Relaxed structures: CoAg

Films of CoAg with (11-20) faces were cut to different thicknesses. Each has the bulk's composition, and bare surfaces. Indices refer to the conventional cell of the ordered crystal (R-3m). On the cubic axes of the simpler crystal in which Co and Ag aren't told apart, (11-20) is of the type {110}. The in-plane lattice was held at the bulk's, and all atoms relaxed.

The (11-20) surface of CoAg (R-3m), 9.3 Å film, spin-polarized, relaxed in PBEsol (VASP):
14
Lattice="4.6991 0 0 -1.5181 4.3699 0 0 0 21.0127" pbc="T T F"
Ag 2.35 0 6.354
Co -0.759 2.185 6.988
Ag 1.591 2.185 7.719
Co 0 0 7.957
Ag 2.35 0 9.128
Co -0.759 2.185 9.251
Co 0 0 10.506
Ag 1.591 2.185 10.506
Co -0.759 2.185 11.762
Ag 2.35 0 11.884
Co 0 0 13.056
Ag 1.591 2.185 13.294
Co -0.759 2.185 14.025
Ag 2.35 0 14.659
